Relaxed structures: FeSiAs

One point defect at a time was put into FeSiAs: Si vacancy; As-on-Si antisite; As vacancy. The perfect cell has 24 atoms. Its lattice was held, and the atoms relaxed.

A neutral Si vacancy in FeSiAs (F-43m), 24-atom cell, relaxed in PBEsol (GPAW):
{"group": "F-43m", "cell": {"a": 11.013}, "sites": [["As", "4c", 0.25, 0.25, 0.25], ["As", "4d", 0.25, 0.25, 0.75], ["As", "24f", 0, 0, 0.2469], ["Fe", "16e", 0.1241, 0.1241, 0.6241], ["Fe", "16e", 0.1275, 0.1275, 0.1275], ["Si", "4b", 0, 0, 0.5], ["Si", "24g", 0.0008, 0.25, 0.75]]}

A neutral As-on-Si antisite in FeSiAs (F-43m), 24-atom cell, relaxed in PBEsol (GPAW):
{"group": "F-43m", "cell": {"a": 11.013}, "sites": [["As", "4a", 0, 0, 0], ["As", "4c", 0.25, 0.25, 0.25], ["As", "4d", 0.25, 0.25, 0.75], ["As", "24f", 0, 0, 0.2546], ["Fe", "16e", 0.1254, 0.1254, 0.1254], ["Fe", "16e", 0.1257, 0.1257, 0.6257], ["Si", "4b", 0, 0, 0.5], ["Si", "24g", 0.0011, 0.25, 0.25]]}
